SnTi3C2Ge2 (Pmm2)

SnTi3C2Ge2 was derived from SnSi3C2Ge2 (Pmm2; itself made from SiGe by substitution) by replacing Si by Ti.

The DFT code relaxed the cell in PBEsol, with the DFT code's soft PAW datasets, plane waves to 420 eV, Gaussian smearing of 0.1 eV. A copy was also relaxed with the hybrid HSE06, the machine-learned potential SevenNet-0 and r2SCAN.

Computing times, on virtual CPUs of a shared AMD EPYC server
Method | k-points | One run
PBEsol | 11×10×3 | 65 s on 1 CPU
r2SCAN | 11×10×3 | 54 s on 1 CPU
HSE06 | 9×8×3 | 82 s on 6 CPUs
SevenNet-0 | n/a | under 1 s on 1 CPU
One run is the wall time to compute the 8-atom cell from scratch, at fixed geometry with those k-points, plus any analysis of its bands, orbitals and charges, which differs between methods.

The cell's proportions changed by 37% as it relaxed. A machine-learned potential finds that this structure, once disturbed, distorts and gains at least 110 meV per atom. The formation energy's elemental references include diamond-cubic C. HSE06 tends to make a metal's bands too wide and its moments too large, so a GGA is often nearer to measurement. The density of states is a broadened average over interpolated bands, and can be 20% or more from the value at the Fermi level itself.

The crystal is orthorhombic (Pmm2). Its primitive cell in extended XYZ format, in Å:
8
Lattice="3.3473 0 0 0 3.3102 0 0 0 12.9317" pbc="T T T"
C 0 1.655 11.18
C 0 1.655 4.865
Ti 1.674 1.655 10.095
Ti 0 0 5.909
Ti 1.674 1.655 3.835
Ge 1.674 0 8.02
Ge 1.674 0 1.752
Sn 0 0 12.537

Method | Formation energy (eV/atom) | Volume per atom (Å³) | Density of states at E_F (states/eV per atom) | Highest phonon at Γ (cm⁻¹)
PBEsol | 0.184 | 17.91 | 0.75 | 650
HSE06 | 0.163 | 18.18 | 0.43 | n/a
SevenNet-0 | 0.074 | 18.58 | n/a | 664
r2SCAN | 0.104 | 18.52 | 0.57 | 612

It has no band gap in PBEsol, and the states at the Fermi level are mainly Ti d. It has none in HSE06 either.

At 0 K, PBEsol finds it unstable, with imaginary vibration at the zone centre (down to 61i cm⁻¹). In PBEsol it is unstable against its elements.